Relaxed structures: NaSrBO3

In NaSrBO3, one Na atom in 8 was replaced by Mg, Cd or Pb. All runs used one cell of 48 atoms, in which the atoms and the lattice relaxed.

NaSrBO3 (P21/c), relaxed in HSE06:
{"group": "P2_1/c", "cell": {"a": 5.325, "b": 9.248, "c": 6.077, "beta": 100.47}, "sites": [["B", "4e", 0.2536, 0.58, 0.7614], ["Na", "4e", 0.2447, 0.2407, 0.468], ["O", "4e", 0.0755, 0.6444, 0.8672], ["O", "4e", 0.2265, 0.061, 0.1892], ["O", "4e", 0.46, 0.6564, 0.7154], ["Sr", "4e", 0.2526, 0.5869, 0.2841]]}

Mg substituting for Na in NaSrBO3 (P21/c), 1 in 8, relaxed in r2SCAN:
48
Lattice="-4.2755 -0.0178 -6.0209 6.313 -0.0171 -5.9265 -0.0007 -9.2 -0.0272" pbc="T T T"
O 1.572 -3.262 -11.078
B 3.104 -8.483 -10.413
Sr 3.123 -5.421 -10.316
O 0.461 -5.113 -10.045
O 1.999 -7.906 -9.821
Na 2.878 -2.251 -9.136
Na 0.175 -7.032 -8.82
O -1.607 -6.151 -7.787
O 3.717 -5.98 -7.782
O 1.159 -1.466 -7.845
Sr -0.072 -3.893 -7.647
B -2.709 -5.378 -7.48
O 2.583 -3.914 -7.473
B -0.011 -0.811 -7.471
B 5.183 -0.781 -7.455
Sr -2.714 -8.47 -7.359
Sr 2.583 -8.372 -7.319
B 2.601 -5.295 -7.346
O -1.186 -1.516 -7.321
O 0.008 -8.681 -7.149
O 5.247 -8.663 -7.085
O 4.045 -1.508 -7.094
O 1.508 -5.96 -6.843
Na -2.914 -2.434 -6.199
Mg 2.344 -2.347 -6.146
Na -0.327 -6.832 -5.852
Na 4.967 -6.805 -5.773
O 0.594 -3.215 -5.207
O 2.041 -0.656 -4.963
O -3.248 -0.576 -4.899
O 3.21 -7.801 -4.75
O -2.076 -7.728 -4.759
B -0.498 -3.846 -4.598
B 4.706 -3.826 -4.565
Sr -0.584 -0.775 -4.648
Sr 4.791 -0.756 -4.636
B 2.084 -8.553 -4.485
O 3.502 -3.122 -4.543
Sr 2.083 -5.423 -4.306
O -1.632 -3.129 -4.25
O -0.428 -5.16 -4.189
O 0.993 -8.012 -3.849
Na 1.831 -2.207 -3.16
Na -0.813 -6.992 -2.849
O -0.063 -1.378 -2.145
O 1.546 -4.059 -1.925
Sr -1.023 -3.81 -1.705
O 0.465 -5.906 -0.83

Mg substituting for Na in NaSrBO3 (P21/c), 1 in 8, relaxed in PBEsol:
48
Lattice="-4.2493 -0.0175 -6 6.3088 -0.018 -5.9305 0.0004 -9.1749 -0.0275" pbc="T T T"
O 1.592 -3.258 -11.085
B 3.12 -8.465 -10.401
Sr 3.138 -5.413 -10.299
O 0.493 -5.098 -10.001
O 2.017 -7.895 -9.789
Na 2.89 -2.241 -9.132
Na 0.191 -7.024 -8.804
O -1.585 -6.141 -7.775
O 3.726 -5.968 -7.792
O 1.174 -1.464 -7.845
Sr -0.048 -3.88 -7.637
B -2.684 -5.36 -7.459
O 2.592 -3.898 -7.479
B 0.006 -0.807 -7.455
B 5.185 -0.778 -7.457
Sr -2.688 -8.447 -7.33
Sr 2.589 -8.35 -7.303
B 2.613 -5.28 -7.339
O -1.171 -1.513 -7.294
O 0.031 -8.652 -7.122
O 5.257 -8.635 -7.071
O 4.047 -1.506 -7.086
O 1.527 -5.945 -6.812
Na -2.887 -2.439 -6.183
Mg 2.348 -2.342 -6.146
Na -0.313 -6.807 -5.838
Na 4.961 -6.774 -5.775
O 0.602 -3.209 -5.216
O 2.042 -0.658 -4.971
O -3.231 -0.582 -4.897
O 3.213 -7.773 -4.757
O -2.058 -7.703 -4.754
Sr 4.79 -0.754 -4.658
B -0.485 -3.839 -4.59
B 4.704 -3.817 -4.567
Sr -0.571 -0.775 -4.646
B 2.089 -8.532 -4.48
O 3.497 -3.111 -4.536
Sr 2.088 -5.403 -4.295
O -0.409 -5.154 -4.172
O -1.619 -3.121 -4.236
O 1.001 -8.002 -3.821
Na 1.839 -2.189 -3.159
Na -0.803 -6.981 -2.839
O -0.065 -1.373 -2.164
O 1.547 -4.04 -1.935
Sr -1.015 -3.795 -1.707
O 0.467 -5.879 -0.81

Mg substituting for Na in NaSrBO3 (P21/c), 1 in 8, relaxed in HSE06:
48
Lattice="-4.291 -0.0209 -6.0942 6.3027 -0.0202 -5.9752 -0.0008 -9.2073 -0.0322" pbc="T T T"
O 1.538 -3.269 -11.194
B 3.083 -8.503 -10.524
Sr 3.098 -5.443 -10.425
O 0.432 -5.108 -10.149
O 1.986 -7.932 -9.92
Na 2.851 -2.26 -9.211
Na 0.146 -7.048 -8.939
O -1.635 -6.16 -7.888
O 3.696 -5.973 -7.879
O 1.148 -1.478 -7.87
Sr -0.08 -3.896 -7.712
B -2.727 -5.383 -7.572
Sr -2.728 -8.478 -7.453
O 2.571 -3.917 -7.522
B -0.025 -0.817 -7.533
B 5.167 -0.781 -7.525
Sr 2.553 -8.374 -7.392
B 2.59 -5.295 -7.419
O -1.203 -1.514 -7.406
O -0.01 -8.692 -7.238
O 5.236 -8.673 -7.165
O 4.033 -1.499 -7.161
O 1.509 -5.965 -6.908
Na -2.917 -2.448 -6.253
Mg 2.328 -2.349 -6.202
Na -0.348 -6.837 -5.935
Na 4.953 -6.81 -5.847
O 0.566 -3.217 -5.26
O 2.034 -0.66 -5.011
O -3.26 -0.581 -4.954
O 3.198 -7.816 -4.813
O -2.088 -7.749 -4.813
Sr -0.585 -0.789 -4.691
Sr 4.786 -0.761 -4.713
B -0.51 -3.854 -4.641
B 4.69 -3.827 -4.606
O 3.488 -3.129 -4.608
B 2.079 -8.57 -4.539
Sr 2.071 -5.426 -4.348
O -0.431 -5.169 -4.252
O -1.639 -3.145 -4.281
O 1.002 -8.041 -3.878
Na 1.837 -2.208 -3.18
Na -0.824 -7.001 -2.901
O -0.085 -1.374 -2.181
O 1.543 -4.065 -1.944
Sr -1.024 -3.801 -1.726
O 0.475 -5.898 -0.827

Cd substituting for Na in NaSrBO3 (P21/c), 1 in 8, spin-polarized, relaxed in r2SCAN:
48
Lattice="-4.3035 -0.0971 -6.0526 6.3949 -0.0546 -5.9868 -0.0363 -9.1988 -0.1226" pbc="T T T"
O 1.527 -3.348 -11.328
B 3.155 -8.565 -10.552
Sr 3.1 -5.504 -10.459
O 0.437 -5.304 -10.442
O 2.07 -7.989 -9.919
Na 2.865 -2.356 -9.318
Na 0.213 -7.057 -8.93
O 2.369 -4.305 -8.343
O 1.09 -1.396 -8.13
O -1.581 -6.157 -7.853
O 3.766 -6.135 -7.796
Sr -0.065 -3.879 -7.721
B -2.739 -5.457 -7.566
B 2.565 -5.472 -7.626
O 4.096 -1.478 -7.59
B -0.02 -0.812 -7.551
Sr -2.752 -8.507 -7.439
Sr 2.578 -8.51 -7.424
O -1.185 -1.522 -7.339
O -0.016 -8.706 -7.235
O 5.334 -8.765 -7.134
O 1.542 -6.027 -6.88
Na -2.993 -2.441 -6.286
Cd 2.564 -2.626 -6.185
Na -0.322 -6.892 -5.909
Na 4.987 -6.873 -5.921
O 0.508 -3.239 -5.17
O -3.266 -0.6 -4.935
O 2.06 -0.641 -4.95
O -2.08 -7.799 -4.785
O 3.281 -7.862 -4.716
Sr -0.558 -0.861 -4.705
B -0.569 -3.915 -4.617
B 4.79 -3.851 -4.592
Sr 4.894 -0.758 -4.608
B 2.104 -8.555 -4.543
Sr 2.122 -5.493 -4.404
O -1.746 -3.237 -4.391
O -0.471 -5.23 -4.24
O 3.791 -3.058 -4.021
O 1.021 -7.982 -3.917
Na 1.868 -2.218 -3.164
Na -0.854 -7.04 -2.904
O 0.018 -1.34 -2.191
O 1.506 -4.029 -1.851
Sr -1.075 -3.873 -1.757
B -1.083 -0.756 -1.613
O 0.479 -5.993 -0.94

Cd substituting for Na in NaSrBO3 (P21/c), 1 in 8, spin-polarized, relaxed in PBEsol:
48
Lattice="-4.2956 -0.0783 -6.0444 6.3906 -0.0496 -5.9839 -0.0246 -9.1532 -0.1029" pbc="T T T"
O 1.534 -3.325 -11.334
B 3.171 -8.503 -10.521
Sr 3.095 -5.466 -10.41
O 0.448 -5.267 -10.389
O 2.091 -7.932 -9.869
Na 2.869 -2.318 -9.298
Na 0.23 -7.016 -8.893
O 2.364 -4.255 -8.301
O 1.071 -1.349 -8.178
O -1.556 -6.107 -7.822
O 3.785 -6.085 -7.788
Sr -0.054 -3.818 -7.728
B 2.581 -5.428 -7.585
O 4.081 -1.465 -7.56
B -0.026 -0.779 -7.557
B -2.718 -5.404 -7.54
Sr 2.575 -8.474 -7.386
Sr -2.735 -8.437 -7.394
O -1.194 -1.492 -7.338
O 0.002 -8.638 -7.178
O 5.359 -8.711 -7.102
O 1.576 -5.992 -6.82
Na -2.979 -2.427 -6.277
Cd 2.584 -2.645 -6.161
Na -0.312 -6.819 -5.882
Na 4.986 -6.819 -5.909
O 0.482 -3.201 -5.225
O 2.029 -0.637 -4.963
O -3.263 -0.588 -4.94
O -2.061 -7.737 -4.77
O 3.301 -7.828 -4.705
Sr -0.552 -0.848 -4.724
B -0.562 -3.888 -4.612
B 4.79 -3.835 -4.592
Sr 4.896 -0.749 -4.629
B 2.115 -8.512 -4.518
Sr 2.134 -5.481 -4.361
O -1.751 -3.225 -4.374
O -0.426 -5.188 -4.184
O 3.785 -3.03 -4.036
O 1.049 -7.931 -3.862
Na 1.867 -2.187 -3.173
Na -0.843 -7.012 -2.883
O 0.001 -1.343 -2.219
O 1.51 -4.003 -1.878
Sr -1.049 -3.847 -1.771
B -1.086 -0.752 -1.612
O 0.499 -5.951 -0.893

Cd substituting for Na in NaSrBO3 (P21/c), 1 in 8, spin-polarized, relaxed in HSE06:
48
Lattice="-4.3367 -0.1029 -6.1319 6.3936 -0.0682 -6.0291 -0.03 -9.199 -0.1377" pbc="T T T"
O 1.478 -3.361 -11.453
Sr 0.592 -0.875 -10.773
B 3.154 -8.574 -10.657
Sr 3.05 -5.521 -10.554
O 0.385 -5.332 -10.63
O 2.079 -8.005 -10.012
Na 2.853 -2.38 -9.357
Na 0.195 -7.071 -9.055
O 2.275 -4.369 -8.46
O 1.019 -1.378 -8.256
O -1.604 -6.148 -7.98
O 3.765 -6.118 -7.902
Sr -0.097 -3.837 -7.819
B -2.752 -5.452 -7.66
B 2.546 -5.496 -7.716
O 4.063 -1.479 -7.62
B -0.068 -0.795 -7.645
Sr -2.788 -8.497 -7.533
Sr 2.547 -8.535 -7.503
O -1.24 -1.49 -7.442
O -0.031 -8.707 -7.307
O 5.351 -8.793 -7.209
O 1.577 -6.068 -6.921
Na -3.01 -2.447 -6.325
Cd 2.557 -2.643 -6.174
Na -0.346 -6.871 -6.012
Na 4.976 -6.885 -6.025
O 0.438 -3.217 -5.293
O 2.03 -0.664 -4.995
O -3.275 -0.596 -4.976
O -2.089 -7.793 -4.863
O 3.3 -7.92 -4.762
Sr -0.571 -0.865 -4.765
B -0.581 -3.92 -4.675
B 4.779 -3.872 -4.652
B 2.115 -8.592 -4.589
Sr 2.136 -5.566 -4.462
O -1.766 -3.276 -4.411
O -0.42 -5.22 -4.284
O 3.785 -3.09 -4.066
O 1.054 -8.008 -3.945
Na 1.861 -2.212 -3.161
Na -0.861 -7.043 -2.978
O -0.036 -1.363 -2.238
O 1.525 -4.012 -1.819
Sr -1.044 -3.872 -1.781
B -1.109 -0.765 -1.631
O 0.508 -5.991 -0.956

Pb substituting for Na in NaSrBO3 (P21/c), 1 in 8, spin-polarized, relaxed in r2SCAN:
48
Lattice="-4.3249 -0.0806 -6.1662 6.3732 -0.0064 -6.0624 -0.0641 -9.225 -0.0777" pbc="T T T"
O 1.451 -3.335 -11.515
B 3.102 -8.532 -10.69
Sr 3.044 -5.487 -10.564
O 0.407 -5.263 -10.49
O 2.034 -7.929 -10.053
Na 2.804 -2.278 -9.536
Na 0.146 -7.083 -9.064
O 0.97 -1.183 -8.549
O 2.347 -4.222 -8.411
O -1.608 -6.17 -7.915
O 3.692 -6.11 -7.901
Sr -0.17 -3.911 -7.92
O 4.091 -1.441 -7.765
B 2.519 -5.415 -7.703
B -0.04 -0.761 -7.725
B -2.769 -5.47 -7.645
Sr -2.813 -8.523 -7.498
Sr 2.515 -8.475 -7.521
O -1.137 -1.55 -7.406
O -0.05 -8.726 -7.225
O 5.249 -8.727 -7.231
O 1.478 -5.928 -6.956
Pb 2.473 -2.67 -6.364
Na -3.013 -2.443 -6.382
Na -0.363 -6.883 -5.955
Na 4.925 -6.801 -5.983
O -3.304 -0.573 -5.083
O 0.547 -3.328 -5.011
O -2.091 -7.842 -4.826
O 3.229 -7.766 -4.817
Sr -0.519 -0.872 -4.822
O 2.116 -0.589 -4.787
Sr 4.84 -0.689 -4.735
B -0.621 -3.954 -4.617
B 4.751 -3.838 -4.625
B 2.091 -8.485 -4.501
O -1.787 -3.236 -4.521
Sr 2.05 -5.487 -4.388
O -0.595 -5.268 -4.226
O 3.749 -3.042 -4.07
O 1.021 -7.885 -3.877
Na 1.873 -2.201 -3.151
Na -0.907 -7.087 -2.924
O 0.048 -1.322 -2.202
O 1.501 -4.065 -1.862
Sr -1.047 -3.892 -1.78
B -1.076 -0.745 -1.673
O 0.471 -6.004 -0.889

Pb substituting for Na in NaSrBO3 (P21/c), 1 in 8, spin-polarized, relaxed in PBEsol:
48
Lattice="-4.3061 -0.0817 -6.149 6.3656 -0.0043 -6.0597 -0.0668 -9.1824 -0.0776" pbc="T T T"
O 1.461 -3.332 -11.526
B 3.106 -8.495 -10.673
Sr 3.045 -5.468 -10.527
O 0.412 -5.236 -10.441
O 2.05 -7.893 -10.012
Na 2.812 -2.259 -9.518
Na 0.151 -7.068 -9.046
O 0.984 -1.172 -8.548
O 2.345 -4.196 -8.402
O -1.586 -6.144 -7.899
O 3.697 -6.087 -7.899
Sr -0.156 -3.897 -7.938
B 2.529 -5.382 -7.676
O 4.079 -1.435 -7.731
B -0.026 -0.761 -7.708
B -2.749 -5.443 -7.625
Sr -2.8 -8.476 -7.463
Sr 2.512 -8.437 -7.496
O -1.124 -1.556 -7.391
O -0.039 -8.684 -7.197
O 5.251 -8.68 -7.205
O 1.493 -5.89 -6.91
Pb 2.459 -2.658 -6.364
Na -2.994 -2.448 -6.373
Na 4.912 -6.749 -5.977
Na -0.361 -6.837 -5.945
O -3.301 -0.578 -5.085
O 0.553 -3.306 -5.002
O -2.075 -7.809 -4.825
O 3.236 -7.732 -4.814
Sr -0.512 -0.877 -4.831
O 2.098 -0.587 -4.84
Sr 4.834 -0.685 -4.746
B -0.613 -3.938 -4.6
B 4.738 -3.816 -4.639
B 2.092 -8.449 -4.502
O -1.784 -3.221 -4.498
Sr 2.04 -5.467 -4.369
O -0.582 -5.254 -4.2
O 3.744 -3 -4.088
O 1.037 -7.857 -3.838
Na 1.868 -2.176 -3.165
Na -0.906 -7.072 -2.916
O 0.037 -1.315 -2.227
O 1.492 -4.042 -1.889
Sr -1.039 -3.868 -1.785
B -1.075 -0.74 -1.664
O 0.48 -5.972 -0.859

Pb substituting for Na in NaSrBO3 (P21/c), 1 in 8, spin-polarized, relaxed in HSE06:
48
Lattice="-4.3695 -0.087 -6.2885 6.3353 -0.0057 -6.1099 -0.0709 -9.2016 -0.085" pbc="T T T"
O 1.353 -3.341 -11.714
B 3.041 -8.512 -10.83
Sr 2.972 -5.477 -10.688
O 0.323 -5.251 -10.66
O 2.007 -7.899 -10.161
Na 2.765 -2.254 -9.638
Na 0.066 -7.106 -9.249
O 0.888 -1.161 -8.716
O 2.282 -4.221 -8.534
O -1.657 -6.163 -8.071
Sr -0.234 -3.897 -8.132
O 3.644 -6.077 -7.976
B -0.094 -0.757 -7.857
B -2.806 -5.466 -7.769
B 2.473 -5.384 -7.792
O 3.997 -1.424 -7.819
Sr -2.895 -8.51 -7.623
Sr 2.454 -8.445 -7.626
O -1.193 -1.542 -7.547
O -0.09 -8.716 -7.336
O 5.185 -8.708 -7.316
O 1.453 -5.863 -7
Na -3.041 -2.454 -6.483
Pb 2.351 -2.67 -6.446
Na -0.43 -6.845 -6.099
Na 4.871 -6.769 -6.064
O -3.359 -0.56 -5.195
O -2.102 -7.851 -4.916
O 3.208 -7.77 -4.854
O 0.549 -3.3 -4.909
Sr -0.537 -0.879 -4.926
O 2.079 -0.592 -4.928
Sr 4.813 -0.713 -4.789
B -0.642 -3.942 -4.654
B 4.708 -3.826 -4.686
B 2.07 -8.489 -4.57
O -1.816 -3.235 -4.637
Sr 1.997 -5.498 -4.424
O -0.635 -5.268 -4.31
O 3.718 -3.029 -4.131
O 1.022 -7.917 -3.894
Na 1.834 -2.183 -3.19
Na -0.945 -7.091 -3.009
O -0.014 -1.345 -2.225
O 1.497 -4.059 -1.858
Sr -1.028 -3.859 -1.789
B -1.122 -0.749 -1.696
O 0.498 -5.995 -0.866
